Crystal record: WCu5 (R32)

This crystal was derived from WAl5 (R32) by replacing Al by Cu.

Our DFT code relaxed the cell in r2SCAN, with our DFT code's soft PAW datasets, plane waves to 500 eV, Gaussian smearing of 0.1 eV. That geometry also served for PBEsol+SOC (VASP). A copy was also relaxed with the hybrid HSE06 (our DFT code) and PBEsol (our DFT code).

Computing times, on virtual CPUs of a shared AMD EPYC server
Method | k-points | One run
r2SCAN (our DFT code) | 9×9×9 | 1.9 min on 1 CPU
PBEsol (our DFT code) | 9×9×9 | 79 s on 1 CPU
PBEsol+SOC (VASP) | 9×9×9 | not given
r2SCAN (our DFT code, second run) | 9×9×9 | 2 min on 2 CPUs
HSE06 (our DFT code) | 7×7×7 | 59 s on 8 CPUs
One run is the wall time to compute the 6-atom cell from scratch, at fixed geometry with those k-points, plus any analysis of its bands, orbitals and charges, which differs between methods.

r2SCAN tends to overstate a metal's moments. HSE06 tends to make a metal's bands too wide and its moments too large, so a GGA is often nearer to measurement. The density of states is a broadened average over interpolated bands, and can be 20% or more from the value at the Fermi level itself. The spins were started parallel, and another order may lie lower.

The crystal is trigonal (R32). Its primitive cell in extended XYZ format, in Å:
6
Lattice="1.2903 4.285 -2.2349 -2.5807 4.285 0 1.2903 4.285 2.2349" pbc="T T T"
Cu 0 4.246 0
Cu 0 8.608 0
Cu -1.266 6.427 0.731
Cu 1.266 6.427 0.731
Cu 0 6.427 -1.462
W 0 0 0

At 0 K, r2SCAN finds no imaginary vibration at the zone centre. In r2SCAN it is unstable against its elements.

Formation energy (eV/atom): r2SCAN gives 0.371, HSE06 gives 0.449, PBEsol gives 0.344
Spin moment per atom (μB): r2SCAN gives 0.18, HSE06 gives 0.28, PBEsol gives 0.10, PBEsol+SOC gives 0.05
Volume per atom (Å³): r2SCAN gives 12.36, HSE06 gives 12.74, PBEsol gives 12.20
Bulk modulus (GPa): HSE06 gives 152, PBEsol gives 193
Density of states at E_F (states/eV per atom): r2SCAN gives 0.50, HSE06 gives 0.32, PBEsol gives 0.83, PBEsol+SOC gives 0.86
Shear modulus (GPa): HSE06 gives 49, PBEsol gives 46

It has no band gap in r2SCAN, and the states at the Fermi level are mainly W d and Cu d. It has none in HSE06 either.